Relaxed structures: HfTi3N4

Films of HfTi3N4 with (010) faces were cut to different thicknesses. Each has the bulk's composition, and bare surfaces. Indices refer to the conventional cell of the ordered crystal (C2/m). On the cubic axes of the simpler crystal in which Ti and Hf aren't told apart, (010) is of the type {110}. The in-plane lattice was held at the bulk's, and all atoms relaxed.

HfTi3N4 (C2/m), relaxed in PBEsol:
{"group": "C2/m", "cell": {"a": 10.03, "b": 3.035, "c": 5.27, "beta": 99.91}, "sites": [["Hf", "2b", 0, 0.5, 0], ["N", "4i", 0.1261, 0.5, 0.3807], ["N", "4i", 0.1301, 0, 0.8706], ["Ti", "2c", 0, 0, 0.5], ["Ti", "4i", 0.2474, 0.5, 0.7399]]}

The (010) surface of HfTi3N4 (C2/m), 4.6 Å film, relaxed in PBEsol:
24
Lattice="5.2705 0.0002 0 -1.7272 9.8806 0 0 0 16.035" pbc="T T F"
Hf 0 0 6.513
N 1.825 1.257 6.544
N 0.082 3.677 6.533
N 3.461 6.204 6.533
N 1.718 8.624 6.544
Ti 3.497 2.41 6.683
Ti 1.772 4.94 6.691
Ti 0.046 7.471 6.683
Ti 2.635 0 8.018
N 4.416 1.211 8.018
Ti 0.895 2.498 8.018
N 2.633 3.659 8.018
Hf -0.864 4.94 8.018
N 0.911 6.222 8.018
Ti 2.648 7.383 8.018
N -0.873 8.67 8.018
Ti 1.772 4.94 9.344
Ti 3.497 2.41 9.352
Ti 0.046 7.471 9.352
Hf 0 0 9.522
N 1.825 1.257 9.491
N 0.082 3.677 9.502
N 3.461 6.204 9.502
N 1.718 8.624 9.491

The (010) surface of HfTi3N4 (C2/m), 6.1 Å film, relaxed in PBEsol:
32
Lattice="5.2705 0.0002 0 -1.7272 9.8806 0 0 0 17.5525" pbc="T T F"
Hf 0 0 6.512
N 0.066 3.663 6.537
N 3.477 6.218 6.537
N 1.82 1.253 6.565
N 1.723 8.627 6.565
Ti 3.52 2.436 6.711
Ti 1.772 4.94 6.713
Ti 0.024 7.445 6.711
Ti 0.922 2.478 7.944
Hf -0.864 4.94 7.95
Ti 2.621 7.403 7.944
Ti 2.635 0 7.97
N 4.398 1.241 7.968
N 2.62 3.683 7.979
N 0.923 6.198 7.979
N -0.855 8.64 7.968
Hf 0 0 9.603
N 1.787 1.257 9.573
Ti 3.485 2.463 9.608
N 0.009 3.7 9.585
Ti 1.772 4.94 9.582
N 3.534 6.181 9.585
Ti 0.058 7.418 9.608
N 1.756 8.623 9.573
Ti 2.635 0 10.84
Ti 0.887 2.504 10.842
Ti 2.656 7.376 10.842
N 4.34 1.277 11.016
N 2.587 3.687 10.988
Hf -0.864 4.94 11.041
N 0.956 6.194 10.988
N -0.797 8.603 11.016

The (010) surface of HfTi3N4 (C2/m), 7.6 Å film, relaxed in PBEsol:
40
Lattice="5.2705 0.0002 0 -1.7272 9.8806 0 0 0 19.0701" pbc="T T F"
Hf 0 0 6.498
N 0.063 3.667 6.54
N 3.48 6.214 6.54
N 1.814 1.249 6.567
N 1.73 8.632 6.567
Ti 3.541 2.436 6.716
Ti 1.772 4.94 6.727
Ti 0.002 7.444 6.716
Ti 2.635 0 7.914
Ti 0.923 2.487 7.904
Hf -0.864 4.94 7.941
Ti 2.62 7.394 7.904
N 4.397 1.242 7.987
N 2.626 3.678 7.999
N 0.917 6.203 7.999
N -0.854 8.639 7.987
Hf 0 0 9.535
N 1.803 1.254 9.535
Ti 3.49 2.448 9.535
N 0.039 3.66 9.535
Ti 1.772 4.94 9.535
N 3.504 6.221 9.535
Ti 0.053 7.433 9.535
N 1.741 8.626 9.535
N 4.397 1.242 11.083
N 2.626 3.678 11.071
Hf -0.864 4.94 11.129
N 0.917 6.203 11.071
N -0.854 8.639 11.083
Ti 2.635 0 11.156
Ti 0.923 2.487 11.166
Ti 2.62 7.394 11.166
Ti 1.772 4.94 12.343
Ti 3.541 2.436 12.354
Ti 0.002 7.444 12.354
N 1.814 1.249 12.503
N 0.063 3.667 12.53
N 3.48 6.214 12.53
N 1.73 8.632 12.503
Hf 0 0 12.572
